Relaxed structures: PdSe2

Shear strain was applied to PdSe2 between [110] and [001]. The strain is the decrease of the right angle between them, in hundredths of a radian. Only the atoms relaxed in the strained cells.

PdSe2 (Pa-3), relaxed in PBEsol+D3(BJ)-ATM (our DFT code):
{"group": "Pa-3", "cell": {"a": 6.092}, "sites": [["Pd", "4b", 0, 0, 0.5], ["Se", "8c", 0.1164, 0.1164, 0.1164]]}

PdSe2 (Pa-3), relaxed in r2SCAN+SOC (our DFT code):
{"group": "Pa-3", "cell": {"a": 6.237}, "sites": [["Pd", "4b", 0, 0, 0.5], ["Se", "8c", 0.1108, 0.1108, 0.1108]]}

PdSe2 (Pa-3), relaxed in mBEEF (VASP):
{"group": "Pa-3", "cell": {"a": 6.216}, "sites": [["Pd", "4b", 0, 0, 0.5], ["Se", "8c", 0.1101, 0.1101, 0.1101]]}

PdSe2 (Pa-3), +1.8% shear strain between [110] and [001], relaxed in r2SCAN (our DFT code):
{"group": "P-1", "cell": {"a": 6.237, "b": 6.237, "c": 6.237, "alpha": 89.27, "beta": 89.27, "gamma": 90.0}, "sites": [["Pd", "1a", 0, 0, 0], ["Pd", "1e", 0.5, 0.5, 0], ["Pd", "1f", 0.5, 0, 0.5], ["Pd", "1g", 0, 0.5, 0.5], ["Se", "2i", 0.1104, 0.1102, 0.6099], ["Se", "2i", 0.1104, 0.3889, 0.1106], ["Se", "2i", 0.3889, 0.8887, 0.1115], ["Se", "2i", 0.389, 0.6103, 0.6109]]}

PdSe2 (Pa-3), +1.8% shear strain between [110] and [001], relaxed in PBEsol (VASP):
{"group": "P-1", "cell": {"a": 6.154, "b": 6.154, "c": 6.154, "alpha": 89.27, "beta": 89.27, "gamma": 90.0}, "sites": [["Pd", "1a", 0, 0, 0], ["Pd", "1e", 0.5, 0.5, 0], ["Pd", "1f", 0.5, 0, 0.5], ["Pd", "1g", 0, 0.5, 0.5], ["Se", "2i", 0.1147, 0.1147, 0.6144], ["Se", "2i", 0.1147, 0.3847, 0.1151], ["Se", "2i", 0.3845, 0.8845, 0.1158], ["Se", "2i", 0.3848, 0.6148, 0.6151]]}

PdSe2 (Pa-3), +1.8% shear strain between [110] and [001], relaxed in r2SCAN+SOC (our DFT code):
{"group": "P-1", "cell": {"a": 6.237, "b": 6.237, "c": 6.237, "alpha": 89.27, "beta": 89.27, "gamma": 90.0}, "sites": [["Pd", "1a", 0, 0, 0], ["Pd", "1e", 0.5, 0.5, 0], ["Pd", "1f", 0.5, 0, 0.5], ["Pd", "1g", 0, 0.5, 0.5], ["Se", "2i", 0.1105, 0.3888, 0.1107], ["Se", "2i", 0.1105, 0.1103, 0.61], ["Se", "2i", 0.3888, 0.8887, 0.1115], ["Se", "2i", 0.389, 0.6103, 0.611]]}

PdSe2 (Pa-3), +1.8% shear strain between [110] and [001], relaxed in mBEEF (VASP):
{"group": "P-1", "cell": {"a": 6.216, "b": 6.216, "c": 6.217, "alpha": 89.27, "beta": 89.27, "gamma": 90.0}, "sites": [["Pd", "1a", 0, 0, 0], ["Pd", "1e", 0.5, 0.5, 0], ["Pd", "1f", 0.5, 0, 0.5], ["Pd", "1g", 0, 0.5, 0.5], ["Se", "2i", 0.1097, 0.1096, 0.6093], ["Se", "2i", 0.1099, 0.3897, 0.1101], ["Se", "2i", 0.3894, 0.8893, 0.1107], ["Se", "2i", 0.3898, 0.6099, 0.6103]]}

PdSe2 (Pa-3), +3.6% shear strain between [110] and [001], relaxed in r2SCAN (our DFT code):
{"group": "P-1", "cell": {"a": 6.237, "b": 6.237, "c": 6.238, "alpha": 88.54, "beta": 88.54, "gamma": 89.99}, "sites": [["Pd", "1a", 0, 0, 0], ["Pd", "1e", 0.5, 0.5, 0], ["Pd", "1f", 0.5, 0, 0.5], ["Pd", "1g", 0, 0.5, 0.5], ["Se", "2i", 0.1101, 0.3886, 0.1107], ["Se", "2i", 0.1101, 0.1098, 0.6091], ["Se", "2i", 0.3883, 0.8881, 0.112], ["Se", "2i", 0.389, 0.6099, 0.6112]]}

PdSe2 (Pa-3), +3.6% shear strain between [110] and [001], relaxed in PBEsol (VASP):
{"group": "P-1", "cell": {"a": 6.154, "b": 6.154, "c": 6.155, "alpha": 88.54, "beta": 88.54, "gamma": 89.99}, "sites": [["Pd", "1a", 0, 0, 0], ["Pd", "1e", 0.5, 0.5, 0], ["Pd", "1f", 0.5, 0, 0.5], ["Pd", "1g", 0, 0.5, 0.5], ["Se", "2i", 0.1143, 0.384, 0.1153], ["Se", "2i", 0.1147, 0.1145, 0.6133], ["Se", "2i", 0.3839, 0.8837, 0.1166], ["Se", "2i", 0.3844, 0.6144, 0.6154]]}

PdSe2 (Pa-3), +3.6% shear strain between [110] and [001], relaxed in PBEsol+D3(BJ)-ATM (our DFT code):
{"group": "P-1", "cell": {"a": 6.095, "b": 6.095, "c": 6.095, "alpha": 88.54, "beta": 88.54, "gamma": 89.99}, "sites": [["Pd", "1a", 0, 0, 0], ["Pd", "1e", 0.5, 0.5, 0], ["Pd", "1f", 0.5, 0, 0.5], ["Pd", "1g", 0, 0.5, 0.5], ["Se", "2i", 0.116, 0.3815, 0.1174], ["Se", "2i", 0.1173, 0.117, 0.6153], ["Se", "2i", 0.3817, 0.6162, 0.6179], ["Se", "2i", 0.3818, 0.8821, 0.1186]]}

PdSe2 (Pa-3), +3.6% shear strain between [110] and [001], relaxed in r2SCAN+SOC (our DFT code):
{"group": "P-1", "cell": {"a": 6.238, "b": 6.238, "c": 6.238, "alpha": 88.54, "beta": 88.54, "gamma": 89.99}, "sites": [["Pd", "1a", 0, 0, 0], ["Pd", "1e", 0.5, 0.5, 0], ["Pd", "1f", 0.5, 0, 0.5], ["Pd", "1g", 0, 0.5, 0.5], ["Se", "2i", 0.1101, 0.3885, 0.1107], ["Se", "2i", 0.1102, 0.1098, 0.6092], ["Se", "2i", 0.3883, 0.888, 0.1121], ["Se", "2i", 0.3889, 0.61, 0.6112]]}

PdSe2 (Pa-3), +3.6% shear strain between [110] and [001], relaxed in mBEEF (VASP):
{"group": "P-1", "cell": {"a": 6.217, "b": 6.217, "c": 6.217, "alpha": 88.54, "beta": 88.54, "gamma": 89.99}, "sites": [["Pd", "1a", 0, 0, 0], ["Pd", "1e", 0.5, 0.5, 0], ["Pd", "1f", 0.5, 0, 0.5], ["Pd", "1g", 0, 0.5, 0.5], ["Se", "2i", 0.1093, 0.109, 0.6085], ["Se", "2i", 0.1097, 0.3898, 0.1103], ["Se", "2i", 0.3886, 0.8885, 0.111], ["Se", "2i", 0.39, 0.6097, 0.6105]]}

PdSe2 (Pa-3), +5.4% shear strain between [110] and [001], relaxed in r2SCAN (our DFT code):
{"group": "P-1", "cell": {"a": 6.238, "b": 6.238, "c": 6.239, "alpha": 87.81, "beta": 87.81, "gamma": 89.98}, "sites": [["Pd", "1a", 0, 0, 0], ["Pd", "1e", 0.5, 0.5, 0], ["Pd", "1f", 0.5, 0, 0.5], ["Pd", "1g", 0, 0.5, 0.5], ["Se", "2i", 0.1099, 0.3884, 0.1107], ["Se", "2i", 0.11, 0.1096, 0.6084], ["Se", "2i", 0.3874, 0.8871, 0.1124], ["Se", "2i", 0.3892, 0.6097, 0.6116]]}

PdSe2 (Pa-3), +5.4% shear strain between [110] and [001], relaxed in PBEsol (VASP):
{"group": "P-1", "cell": {"a": 6.155, "b": 6.155, "c": 6.156, "alpha": 87.81, "beta": 87.81, "gamma": 89.98}, "sites": [["Pd", "1a", 0, 0, 0], ["Pd", "1e", 0.5, 0.5, 0], ["Pd", "1f", 0.5, 0, 0.5], ["Pd", "1g", 0, 0.5, 0.5], ["Se", "2i", 0.1137, 0.3833, 0.1155], ["Se", "2i", 0.1149, 0.1144, 0.6121], ["Se", "2i", 0.3832, 0.8829, 0.1173], ["Se", "2i", 0.384, 0.6137, 0.6158]]}

PdSe2 (Pa-3), +5.4% shear strain between [110] and [001], relaxed in PBEsol+D3(BJ)-ATM (our DFT code):
{"group": "P-1", "cell": {"a": 6.096, "b": 6.096, "c": 6.097, "alpha": 87.81, "beta": 87.81, "gamma": 89.98}, "sites": [["Pd", "1a", 0, 0, 0], ["Pd", "1e", 0.5, 0.5, 0], ["Pd", "1f", 0.5, 0, 0.5], ["Pd", "1g", 0, 0.5, 0.5], ["Se", "2i", 0.1153, 0.3805, 0.1176], ["Se", "2i", 0.1175, 0.1171, 0.6142], ["Se", "2i", 0.3809, 0.6154, 0.6185], ["Se", "2i", 0.3812, 0.8814, 0.1193]]}

PdSe2 (Pa-3), +5.4% shear strain between [110] and [001], relaxed in r2SCAN+SOC (our DFT code):
{"group": "P-1", "cell": {"a": 6.238, "b": 6.238, "c": 6.239, "alpha": 87.81, "beta": 87.81, "gamma": 89.98}, "sites": [["Pd", "1a", 0, 0, 0], ["Pd", "1e", 0.5, 0.5, 0], ["Pd", "1f", 0.5, 0, 0.5], ["Pd", "1g", 0, 0.5, 0.5], ["Se", "2i", 0.11, 0.3883, 0.1107], ["Se", "2i", 0.1101, 0.1097, 0.6086], ["Se", "2i", 0.3875, 0.887, 0.1125], ["Se", "2i", 0.3891, 0.6097, 0.6117]]}

PdSe2 (Pa-3), +5.4% shear strain between [110] and [001], relaxed in mBEEF (VASP):
{"group": "P-1", "cell": {"a": 6.217, "b": 6.217, "c": 6.219, "alpha": 87.81, "beta": 87.81, "gamma": 89.98}, "sites": [["Pd", "1a", 0, 0, 0], ["Pd", "1e", 0.5, 0.5, 0], ["Pd", "1f", 0.5, 0, 0.5], ["Pd", "1g", 0, 0.5, 0.5], ["Se", "2i", 0.1091, 0.1086, 0.6078], ["Se", "2i", 0.1097, 0.3902, 0.1108], ["Se", "2i", 0.3873, 0.8873, 0.1109], ["Se", "2i", 0.3906, 0.6098, 0.6111]]}
